Computed properties of Ta4MoWC2N4 (Cm)

Ta4MoWC2N4 was modelled from Ta2WCN2 (Amm2; itself made from TaN by substitution) by replacing 50% of the W by Mo in an ordered pattern.

Method
PBEsol: plane-wave DFT (VASP), gave the structure
PET-OMat-S: machine-learned potential, relaxed for itself

Computing times, on virtual CPUs of a shared server
Method | k-points | One run
PBEsol (VASP) | 8×8×4 | 3.7 min on 2 CPUs
SCAN (VASP) | 8×8×4 | 3 min on 6 CPUs
PET-OMat-S | n/a | under 1 s on 1 CPU
One run is the wall time to compute the 12-atom cell from scratch, at fixed geometry with those k-points, plus any analysis of its bands, orbitals and charges, which differs between methods.

The density of states is a broadened average over interpolated bands, and can be 20% or more from the value at the Fermi level itself. The formation energy's elemental references include diamond-cubic C.

Structure
data_Ta4MoWC2N4
_symmetry_space_group_name_H-M 'Cm'
_symmetry_Int_Tables_number 8
_cell_length_a 5.85
_cell_length_b 5.703
_cell_length_c 7.718
_cell_angle_alpha 90
_cell_angle_beta 100.91
_cell_angle_gamma 90
loop_
_atom_site_label
_atom_site_fract_x
_atom_site_fract_y
_atom_site_fract_z
C1 0.3603 0.2499 0.4413
N1 0.0277 0.2513 0.1109
N2 0.195 0.2499 0.7801
Ta1 0.2501 0 0.0023
Ta2 0.7511 0 0.0024
Ta3 0.4167 0 0.6656
Ta4 0.9161 0 0.6657
Mo1 0.083 0 0.3321
W1 0.5835 0 0.334

Properties
Method | Formation energy (eV/atom) | Volume per atom (Å³) | Bulk modulus (GPa) | Density of states within 0.4 eV of E_F (states/eV per atom)
PBEsol | −0.959 | 10.53 | n/a | 0.12
PET-OMat-S | −0.845 | 10.82 | 348 | n/a

It has no band gap in PBEsol.

Stability
At 0 K, PET-OMat-S finds no imaginary vibration in a supercell of 48 atoms.